Computed properties of Ca2Mg4SSe5 (P-1)

Ca2Mg4SSe5 was modelled from Mg6SSe5 (C2/m) by replacing 33.3% of the Mg by Ca in an ordered pattern.

We optimised the atoms and lattice with plane-wave r2SCAN in our DFT code, keeping the symmetry. We then ran G0W0@HSE06 (VASP) on the result. For comparison we relaxed it with PBEsol (our DFT code).

Computing times, on virtual CPUs of a shared AMD EPYC server
Method | k-points | One run
r2SCAN (our DFT code) | 5×5×4 | 1.8 min on 1 CPU
PBEsol (our DFT code) | 5×5×4 | 80 s on 1 CPU
HLE17 (VASP) | 5×5×4 | not given
HSE06 (our DFT code) | 3×3×2 | 77 s on 1 CPU
G0W0@HSE06 (VASP) | 2×2×2 | not given
evGW@r2SCAN (VASP) | 2×2×2 | not given
One run is the wall time to compute the 12-atom cell from scratch, at fixed geometry with those k-points, plus any analysis of its bands, orbitals and charges, which differs between methods.

The G0W0@HSE06 gap is rough, as its basis and k-mesh aren't fully converged. The formation energy's elemental references include the S8 molecule.

data_Ca2Mg4SSe5
_symmetry_space_group_name_H-M 'P-1'
_symmetry_Int_Tables_number 2
_cell_length_a 6.834
_cell_length_b 6.842
_cell_length_c 6.868
_cell_angle_alpha 60.22
_cell_angle_beta 80.38
_cell_angle_gamma 70.84
loop_
_atom_site_label
_atom_site_fract_x
_atom_site_fract_y
_atom_site_fract_z
Mg1 0.7473 0.7425 0.0014
Ca1 0.2534 0.5785 0.3323
Mg2 0.7453 0.0973 0.3174
S1 0.5 0.5 0
Se1 0 0 0
Se2 0.006 0.6752 0.6799
Se3 0.4983 0.1409 0.6796

Property | Method and value
Band gap (eV) | r2SCAN gives 3.25, G0W0@HSE06 gives 4.09, PBEsol gives 2.51
Formation energy (eV/atom) | r2SCAN gives −1.748, PBEsol gives −1.532
Volume per atom (Å³) | r2SCAN gives 21.94, PBEsol gives 21.49
Mean static permittivity | r2SCAN gives 20.9, PBEsol gives 18.9

In r2SCAN the gap is indirect; the valence edge is mainly Se p; the conduction edge is mainly Mg s. evGW@r2SCAN tends to overestimate gaps. The self-consistent evGW@r2SCAN in the program VASP gives a band gap of 4.37 eV.

At 0 K, r2SCAN finds no imaginary vibration at the zone centre. Its r2SCAN energy of mixing from Mg6SSe5 and Ca6SSe5 in the C2/m structure is +29 meV/atom.